Relaxed structures: Ge8SSe7

Shear strain was applied to Ge8SSe7 between [010] and [100]. The strain is the decrease of the right angle between them, in hundredths of a radian. Indices refer to the conventional cell of the ordered crystal (Pm). Only the atoms relaxed in the strained cells.

Ge8SSe7 (Pm), +1.2% shear strain between [010] and [100], relaxed in rev-vdW-DF2 (VASP):
16
Lattice="0.0525 8.7443 -0.0002 -3.866 -0.0232 0 0.0002 0.0339 10.9522" pbc="T T T"
Ge -1.93 0.493 1.344
Ge -1.904 4.859 1.362
Se -0.003 2.233 1.596
Se 0.022 6.598 1.599
Se -1.95 0.028 3.892
Se -1.924 4.396 3.922
Ge 0.016 2.678 4.146
Ge 0.042 7.056 4.143
Ge -1.923 1.708 6.795
Ge -1.895 5.966 6.829
Se -3.797 8.71 7.05
S -3.823 4.38 7.123
Se -1.901 2.207 9.329
Se -1.879 6.537 9.372
Ge -3.839 3.934 9.524
Ge 0.048 8.281 9.591

Ge8SSe7 (Pm), +2.4% shear strain between [010] and [100], relaxed in rev-vdW-DF2 (VASP):
16
Lattice="0.1049 8.7443 -0.0002 -3.866 -0.0464 0 0.0004 0.0339 10.9522" pbc="T T T"
Ge -1.927 0.482 1.343
Ge -1.875 4.848 1.361
Se -0.007 2.233 1.597
Se 0.045 6.598 1.6
Se -1.967 0.016 3.891
Se -1.915 4.384 3.922
Ge 0.031 2.678 4.147
Ge 0.084 7.057 4.144
Ge -1.912 1.696 6.795
Ge -1.858 5.954 6.827
S -3.781 4.357 7.122
Se -3.728 8.687 7.051
Se -1.868 2.197 9.328
Se -1.826 6.524 9.371
Ge -3.812 3.912 9.523
Ge 0.096 8.278 9.593

Ge8SSe7 (Pm), +3.6% shear strain between [010] and [100], relaxed in rev-vdW-DF2 (VASP):
16
Lattice="0.1574 8.7443 -0.0002 -3.866 -0.0696 0 0.0006 0.0339 10.9522" pbc="T T T"
Ge -1.923 0.471 1.342
Ge -1.845 4.836 1.36
Se -0.01 2.232 1.598
Se 0.068 6.597 1.601
Se -1.983 0.004 3.89
Se -1.905 4.373 3.92
Ge 0.048 2.68 4.148
Ge 0.126 7.058 4.145
Ge -1.903 1.683 6.793
Ge -1.821 5.942 6.828
S -3.738 4.334 7.125
Se -3.66 8.664 7.052
Se -1.836 2.185 9.327
Se -1.772 6.514 9.371
Ge -3.785 3.887 9.525
Ge 0.143 8.279 9.593
